Pb2Hg2ZnS5 (I-4m2)

This crystal was built from Cd2Hg2ZnS5 (I-4m2; itself made from CdS by substitution) by replacing Cd by Pb.

Our DFT code relaxed the cell in r2SCAN, with our DFT code's soft PAW datasets, plane waves to 500 eV, Gaussian smearing of 0.02 eV. That geometry also served for the hybrid HSE06 (VASP). A copy was also relaxed with PBEsol (our DFT code).

Computing times, on virtual CPUs of a shared Intel Xeon server
Method | k-points | One run
r2SCAN (our DFT code) | 6×6×6 | 4.8 min on 1 CPU
PBEsol (our DFT code) | 6×6×6 | 2.6 min on 1 CPU
SCAN+rVV10 (VASP) | 6×6×6 | not given
PBE0 (VASP) | 4×4×4 | not given
HSE06 (VASP) | 4×4×4 | not given
One run is the wall time to compute the 10-atom cell from scratch, at fixed geometry with those k-points, plus any analysis of its bands, orbitals and charges, which differs between methods.

A machine-learned potential finds that this structure, once disturbed, distorts and gains at least 26 meV per atom. Spin-orbit coupling is left out of the properties listed below, though the crystal holds Hg and Pb. The formation energy's elemental references include the S8 molecule.

Property | Method and value
Band gap (eV) | r2SCAN gives 1.05, HSE06 gives 1.40, PBEsol gives 0.74
Formation energy (eV/atom) | r2SCAN gives −0.431, PBEsol gives −0.332
Volume per atom (Å³) | r2SCAN gives 27.76, PBEsol gives 27.05
Harmonic-mean electron mass (m_e) | r2SCAN gives 1.420
Highest TO phonon at Γ (cm⁻¹) | r2SCAN gives 275, PBEsol gives 275

In r2SCAN the gap is indirect; the valence edge is mainly S p; the conduction edge is mainly Pb p. PBE0 typically makes a semiconductor's gap 0.5 eV too wide. The hybrid PBE0 in the program VASP disagrees on the band gap, giving 2.05 eV.

At 0 K, r2SCAN finds it unstable, with imaginary vibration at the zone centre (down to 47i cm⁻¹).

data_Pb2Hg2ZnS5
_symmetry_space_group_name_H-M 'I-4m2'
_symmetry_Int_Tables_number 119
_cell_length_a 4.174
_cell_length_b 4.174
_cell_length_c 31.875
_cell_angle_alpha 90
_cell_angle_beta 90
_cell_angle_gamma 90
loop_
_atom_site_label
_atom_site_fract_x
_atom_site_fract_y
_atom_site_fract_z
S1 0 0.5 0.25
S2 0.5 0 0.1305
S3 0 0.5 0.0364
Zn1 0 0 0.5
Pb1 0 0 0.31
Hg1 0 0 0.0834